Tetragonal Ti2FePt from first principles

Ti2FePt was derived from Ti2FeIr (P4/mmm) by replacing Ir by Pt.

VASP relaxed the cell in PBEsol, with PBE PAW potentials (Ti_sv, Fe, Pt), a 450 eV cutoff, Gaussian smearing of 0.1 eV. That geometry also served for r2SCAN+SOC (VASP) and rSCAN (Quantum ESPRESSO). A copy was also relaxed with the machine-learned potential SevenNet-l3i5.

Computing times, on virtual CPUs of a shared Intel Xeon server
Method | k-points | One run
PBEsol (VASP) | 12×12×6 | not given
r2SCAN+SOC (VASP) | 12×12×6 | not given
rSCAN (Quantum ESPRESSO) | 12×12×6 | 5.5 min on 4 CPUs
mBEEF (VASP) | 12×12×6 | not given
RPA@PBEsol (VASP) | n/a | not given
SevenNet-l3i5 | n/a | under 1 s on 1 CPU
PBEsol+DMFT (w2dynamics) | 20×20×10 | not given
One run is the wall time to compute the 4-atom cell from scratch, at fixed geometry with those k-points, plus any analysis of its bands, orbitals and charges, which differs between methods. The RPA's time for a cell covers about twenty starts of its program, on the primitive cell and several k-meshes, which count as one run. DMFT's k-points and times are for primitive cells, which can have fewer atoms, and one run covers its bands and all the iterations of its loop.

The properties listed below are for a state with no moment on Fe. The Fermi velocity is from interpolated bands, which at times puts it 10 to 20% too low. The density of states is a broadened average over interpolated bands, and can be 20% or more from the value at the Fermi level itself.

Formation energy (eV/atom): PBEsol gives −0.651, SevenNet-l3i5 gives −0.682
Volume per atom (Å³): PBEsol gives 13.76, SevenNet-l3i5 gives 14.37
Bulk modulus (GPa): PBEsol gives 210, SevenNet-l3i5 gives 161
Density of states at E_F (states/eV per atom): PBEsol gives 0.91, r2SCAN+SOC gives 0.81, rSCAN gives 0.79
Shear modulus (GPa): PBEsol gives 54, SevenNet-l3i5 gives 43
Debye temperature from elasticity (K): PBEsol gives 319, SevenNet-l3i5 gives 286
Highest phonon at Γ (cm⁻¹): PBEsol gives 330, SevenNet-l3i5 gives 242
Mean Fermi velocity (10⁵ m/s): PBEsol gives 2.7, rSCAN gives 2.9

It has no band gap in PBEsol, and the states at the Fermi level are mainly Ti d and Fe d. Dynamical mean-field theory (PBEsol+DMFT in w2dynamics; U = 6.6 eV and J = 0.82 eV on Fe d; U = 3.7 eV and J = 0.57 eV on Ti d) describes the paramagnet at 600 K. Such results depend on U and J. The paramagnet is a Fermi liquid. It has a mass enhancement of 1.2 and no large unscreened d moment.

At 0 K, PBEsol finds no imaginary vibration at the zone centre. The RPA's numerical error is about 5 meV per atom in a crystal with a clear gap and 15 in one without (40 in a magnetic metal), or at times three times that, so it doesn't resolve smaller differences. Its formation energies count from magnetic elements whose own energies can be 0.1 to 0.2 eV per atom off. In RPA@PBEsol (VASP), at the PBEsol geometry and so with some strain energy, this crystal's formation energy from the elements is −0.573 eV/atom.

Tetragonal, P4/mmm (No. 123), with a = 2.840 Å, c = 6.823 Å
Ti 2g (0, 0, 0.220)
Fe 1c (1/2, 1/2, 0)
Pt 1d (1/2, 1/2, 1/2)